Relaxed structures: K2TaNbO6

In K2TaNbO6, every K atom was replaced by Li, Na or Rb. Each began in the structure of K2TaNbO6, and the atoms and the lattice relaxed within its symmetry.

K2TaNbO6 (Amm2), relaxed in PBEsol (VASP):
{"group": "Amm2", "cell": {"a": 7.96, "b": 5.656, "c": 5.663}, "sites": [["K", "4c", 0.2497, 0, 0.4918], ["Nb", "2a", 0, 0, 0.0063], ["O", "4c", 0.2497, 0, 0.9807], ["O", "4d", 0, 0.2493, 0.2296], ["O", "4e", 0.5, 0.2495, 0.2335], ["Ta", "2b", 0.5, 0, 0.9922]]}
